Relaxed structures: YTaN2O

Hydrostatic pressure was applied to YTaN2O. The atoms and the lattice relaxed at each pressure.

YTaN2O (Pmc21), relaxed in SOGGA (VASP):
{"group": "Pmc2_1", "cell": {"a": 3.659, "b": 6.091, "c": 5.72}, "sites": [["N", "2a", 0, 0.2072, 0.5989], ["N", "2b", 0.5, 0.4027, 0.8914], ["O", "2b", 0.5, 0.0975, 0.2716], ["Ta", "2b", 0.5, 0.3172, 0.5401], ["Y", "2a", 0, 0.1589, 0.997]]}

YTaN2O (Pmc21), at 5 GPa, relaxed in HSE06 (VASP):
{"group": "Pmc2_1", "cell": {"a": 3.66, "b": 6.048, "c": 5.691}, "sites": [["N", "2a", 0, 0.2084, 0.5978], ["N", "2b", 0.5, 0.4046, 0.8918], ["O", "2b", 0.5, 0.0973, 0.2704], ["Ta", "2b", 0.5, 0.3157, 0.5398], ["Y", "2a", 0, 0.1611, 0.999]]}

YTaN2O (Pmc21), at 5 GPa, relaxed in PBEsol (VASP):
{"group": "Pmc2_1", "cell": {"a": 3.67, "b": 6.016, "c": 5.652}, "sites": [["N", "2a", 0, 0.2073, 0.5971], ["N", "2b", 0.5, 0.4027, 0.8925], ["O", "2b", 0.5, 0.0929, 0.2688], ["Ta", "2b", 0.5, 0.3139, 0.5403], ["Y", "2a", 0, 0.1628, 0.0003]]}

YTaN2O (Pmc21), at 5 GPa, relaxed in r2SCAN (VASP):
{"group": "Pmc2_1", "cell": {"a": 3.674, "b": 6.067, "c": 5.702}, "sites": [["N", "2a", 0, 0.2086, 0.5972], ["N", "2b", 0.5, 0.4044, 0.8919], ["O", "2b", 0.5, 0.0958, 0.2705], ["Ta", "2b", 0.5, 0.3157, 0.5399], ["Y", "2a", 0, 0.1612, 0.9996]]}

YTaN2O (Pmc21), at 5 GPa, relaxed in SOGGA (VASP):
{"group": "Pmc2_1", "cell": {"a": 3.71, "b": 5.931, "c": 5.607}, "sites": [["N", "2a", 0, 0.2073, 0.5954], ["N", "2b", 0.5, 0.4044, 0.8929], ["O", "2b", 0.5, 0.0872, 0.2662], ["Ta", "2b", 0.5, 0.3081, 0.5412], ["Y", "2a", 0, 0.1689, 0.0033]]}

YTaN2O (Pmc21), at 10 GPa, relaxed in HSE06 (VASP):
{"group": "Pmc2_1", "cell": {"a": 3.907, "b": 5.583, "c": 5.45}, "sites": [["N", "2a", 0, 0.2021, 0.5861], ["N", "2b", 0.5, 0.4234, 0.8875], ["O", "2b", 0.5, 0.0837, 0.2384], ["Ta", "2b", 0.5, 0.2749, 0.5529], ["Y", "2a", 0, 0.2134, 0.0342]]}

YTaN2O (Pmc21), at 10 GPa, relaxed in PBEsol (VASP):
{"group": "Pmc2_1", "cell": {"a": 3.93, "b": 5.532, "c": 5.412}, "sites": [["N", "2a", 0, 0.1965, 0.5861], ["N", "2b", 0.5, 0.4271, 0.8848], ["O", "2b", 0.5, 0.0888, 0.2281], ["Ta", "2b", 0.5, 0.266, 0.5567], ["Y", "2a", 0, 0.2253, 0.0433]]}

YTaN2O (Pmc21), at 10 GPa, relaxed in r2SCAN (VASP):
{"group": "Pmc2_1", "cell": {"a": 3.926, "b": 5.594, "c": 5.462}, "sites": [["N", "2a", 0, 0.2023, 0.5842], ["N", "2b", 0.5, 0.4237, 0.8874], ["O", "2b", 0.5, 0.0837, 0.2371], ["Ta", "2b", 0.5, 0.2739, 0.5536], ["Y", "2a", 0, 0.2149, 0.0368]]}

YTaN2O (Pmc21), at 10 GPa, relaxed in SOGGA (VASP):
{"group": "Pmc2_1", "cell": {"a": 3.938, "b": 5.503, "c": 5.387}, "sites": [["N", "2a", 0, 0.1947, 0.5827], ["N", "2b", 0.5, 0.429, 0.8832], ["O", "2b", 0.5, 0.0902, 0.2246], ["Ta", "2b", 0.5, 0.2624, 0.5587], ["Y", "2a", 0, 0.2305, 0.0499]]}

YTaN2O (Pmc21), at 20 GPa, relaxed in HSE06 (VASP):
{"group": "Pmc2_1", "cell": {"a": 3.904, "b": 5.375, "c": 5.454}, "sites": [["N", "2a", 0, 0.1952, 0.532], ["N", "2b", 0.5, 0.4338, 0.8753], ["O", "2b", 0.5, 0.0865, 0.2196], ["Ta", "2b", 0.5, 0.2538, 0.5747], ["Y", "2a", 0, 0.2453, 0.0973]]}

YTaN2O (Pmc21), at 20 GPa, relaxed in PBEsol (VASP):
{"group": "Pmc2_1", "cell": {"a": 3.903, "b": 5.352, "c": 5.437}, "sites": [["N", "2a", 0, 0.193, 0.5306], ["N", "2b", 0.5, 0.4321, 0.8783], ["O", "2b", 0.5, 0.0896, 0.2184], ["Ta", "2b", 0.5, 0.2521, 0.5743], ["Y", "2a", 0, 0.2482, 0.0973]]}

YTaN2O (Pmc21), at 20 GPa, relaxed in r2SCAN (VASP):
{"group": "Pmc2_1", "cell": {"a": 3.92, "b": 5.389, "c": 5.465}, "sites": [["N", "2a", 0, 0.1966, 0.5324], ["N", "2b", 0.5, 0.4329, 0.8765], ["O", "2b", 0.5, 0.0862, 0.2196], ["Ta", "2b", 0.5, 0.2544, 0.5745], ["Y", "2a", 0, 0.2451, 0.0961]]}

YTaN2O (Pmc21), at 20 GPa, relaxed in SOGGA (VASP):
{"group": "Pmc2_1", "cell": {"a": 3.899, "b": 5.339, "c": 5.424}, "sites": [["N", "2a", 0, 0.1922, 0.5311], ["N", "2b", 0.5, 0.4327, 0.878], ["O", "2b", 0.5, 0.0909, 0.218], ["Ta", "2b", 0.5, 0.2509, 0.5744], ["Y", "2a", 0, 0.2505, 0.0975]]}
